TiV2Co20Si6 (Fm-3m)

The starting structure is that of Ti3Co20B6 (Fm-3m), with the Ti on one of its sites replaced by V, and B replaced by Si.

Method
VASP relaxed the atoms and the lattice in PBE, with PBE PAW potentials (Si, Ti_pv, V_pv, Co), a 520 eV cutoff, Gaussian smearing of 0.1 eV and 4×4×4 k-points along the computed cell's own vectors. The spins are collinear and spin–orbit coupling is left out, so no moment has an orbital part. An atom's moment is the part within a sphere round it, so the atoms' moments needn't add up to the cell's. In a test, such moments on V to Ni lay typically 0.2 to 0.4 μB from measured ordered moments. In a test, a search of spin orders like the one below ended with antiparallel spins for three in four known antiferromagnets, and with parallel ones for seven in eight ferromagnets.

Computing times, on virtual CPUs of a shared Intel Xeon server
Method | k-points | Work | Runs | Total CPU time
PBE (VASP) | 4×4×4 | 1 cell of 29 atoms, relaxed | 4 | 7.2 h
A total includes any relaxation, mostly from another method's geometry, and further runs for band edges, spin states, other properties or references, whose cells and meshes can differ.

The PBE formation energy is against the pure elements, each relaxed by the same method, and has no fitted corrections. In a test on known compounds, such values lay typically 0.05 eV per atom from measured enthalpies, and over 0.18 in one case of ten. It doesn't show whether the crystal is stable against other compounds.

Structure
The crystal is cubic (Fm-3m). Its 29-atom cell in fractional coordinates:
a, b, c = 7.794, 7.794, 7.794 Å; α, β, γ = 60°, 60°, 60°
Si 0.7197 0.7197 0.2803
Si 0.2803 0.7197 0.2803
Si 0.7197 0.2803 0.2803
Si 0.2803 0.2803 0.7197
Si 0.7197 0.2803 0.7197
Si 0.2803 0.7197 0.7197
Ti 0 0 0
V 0.75 0.75 0.75
V 0.25 0.25 0.25
Co 0.63 0.63 0.11
Co 0.63 0.11 0.63
Co 0.11 0.63 0.63
Co 0.63 0.63 0.63
Co 0.37 0.37 0.89
Co 0.37 0.89 0.37
Co 0.89 0.37 0.37
Co 0.37 0.37 0.37
Co 0 0 0.3455
Co 0.6545 0 0.3455
Co 0 0.6545 0.3455
Co 0.6545 0.3455 0
Co 0 0.3455 0
Co 0 0.3455 0.6545
Co 0.3455 0.6545 0
Co 0.3455 0 0.6545
Co 0.3455 0 0
Co 0 0 0.6545
Co 0 0.6545 0
Co 0.6545 0 0

Spin moments in μB, in the same order of atoms:
PBE: −0.02 −0.02 −0.02 −0.02 −0.02 −0.02 −0.48 −0.18 −0.18 0.13 0.13 0.13 0.13 0.13 0.13 0.13 0.13 1.07 1.07 1.07 1.07 1.07 1.07 1.07 1.07 1.07 1.07 1.07 1.07

Results
Net spin moment of the 29-atom cell: PBE gives 12.32 μB
Formation energy: PBE gives −0.244 eV/atom
Volume: PBE gives 11.54 Å³ per atom

In PBE the state given has antiparallel spins that don't cancel, and no gap or one of under 0.1 eV. Its spins started with sizes of 2.5 μB on V and 2.5 μB on Co. The crystal was first relaxed from a start with parallel spins, and two other patterns of signs were then tried at that geometry. The first state is the one given. The nearest other had antiparallel spins that cancel, and lay 42 meV per atom of Co above it. An order that wasn't tried may lie lower. The relaxation kept the symmetry of the atoms and their starting spins. Any distortions of under 0.02 Å were then averaged out.